Relaxed structures: Mn2ZnAl

In Mn2ZnAl, every Mn atom was replaced by Sc, V, W or Re. Each began in the structure of Mn2ZnAl, and the atoms and the lattice relaxed within its symmetry.

V2ZnAl (P4/mmm), held on the lattice of Mn2ZnAl, relaxed in PBEsol (VASP):
{"group": "P4/mmm", "cell": {"a": 2.709, "c": 6.945}, "sites": [["Al", "1d", 0.5, 0.5, 0.5], ["V", "2g", 0, 0, 0.2481], ["Zn", "1c", 0.5, 0.5, 0]]}
